Relaxed structures: Cd5S3Se2

The amount of Bi in Cd5S3Se2 was varied, by putting it in place of one Se atom (site 2 of 2) in cells of 30 and 20 atoms. In each cell the atoms and the lattice relaxed.

Cd5S3Se2 (Cm), relaxed in PBE:
{"group": "Cm", "cell": {"a": 14.155, "b": 4.266, "c": 10.449, "beta": 119.56}, "sites": [["Cd", "2a", 0.0963, 0.5, 0.399], ["Cd", "2a", 0.2003, 0, 0.8112], ["Cd", "2a", 0.3054, 0.5, 0.2033], ["Cd", "2a", 0.4058, 0, 0.5994], ["Cd", "2a", 0.4917, 0.5, 0.9867], ["S", "2a", 0.299, 0.5, 0.9528], ["S", "2a", 0.3999, 0, 0.3494], ["S", "2a", 0.4999, 0.5, 0.7462], ["Se", "2a", 0.0986, 0.5, 0.1452], ["Se", "2a", 0.2031, 0, 0.5568]]}

Bi substituting for Se (site 2 of 2) in Cd5S3Se2 (Cm), 16.7% Bi, spin-polarized, relaxed in PBE:
30
Lattice="7.1674 -6.3167 0.0238 7.1674 6.3167 0.0238 -5.1822 0 9.2372" pbc="T T T"
Se 7.837 -0.076 1.367
Se 7.837 4.287 1.367
Bi 7.88 -4.211 1.487
Cd 3.322 -2.096 1.899
Cd 10.49 -0.009 1.923
Cd 3.511 2.106 1.903
S 3.832 -4.211 3.279
S 4.01 -0.032 3.277
S 4.01 4.244 3.277
Cd 6.531 -0.054 3.725
Cd 6.531 4.266 3.725
Cd 6.346 -4.211 3.856
Se 0.043 -0.001 5.246
Se 7.168 2.106 5.167
Se 7.211 -2.104 5.269
Cd 2.64 -4.211 5.549
Cd 2.722 0.03 5.506
Cd 2.722 4.181 5.506
S 3.305 -2.093 6.862
S 10.472 -0.012 6.886
S 3.308 2.106 6.924
Cd 5.796 -2.132 7.55
Cd -1.372 0.027 7.526
Cd 5.812 2.106 7.485
S -0.726 -2.102 8.813
S 6.442 -0.003 8.836
S -0.549 2.106 8.813
Cd 1.831 -2.091 8.954
Cd 8.999 -0.014 8.977
Cd 2.003 2.106 9.149

Bi substituting for Se (site 2 of 2) in Cd5S3Se2 (Cm), 25% Bi, spin-polarized, relaxed in PBE:
20
Lattice="-7.1548 2.0895 -0.0523 0.0171 8.4166 -0.0005 -2.0234 -2.1076 -9.3661" pbc="T T T"
Se -8.504 6.295 -8.076
Bi -8.479 2.071 -7.959
Cd -5.839 6.31 -7.52
Cd -5.658 2.128 -7.431
S -5.219 -0.033 -6.107
S -5.173 4.26 -6.083
Cd -2.64 4.218 -5.647
Cd -2.722 -0.036 -5.434
Se -1.976 2.141 -4.084
Se -1.959 6.248 -4.053
Cd -6.448 8.418 -3.871
Cd -6.456 4.188 -3.83
S -5.851 2.075 -2.471
S -5.842 6.319 -2.501
Cd -3.356 2.119 -1.772
Cd -3.382 6.269 -1.777
S -2.692 8.387 -0.483
S -2.627 4.21 -0.442
Cd -0.138 -0.037 -0.278
Cd -7.208 6.327 -0.344
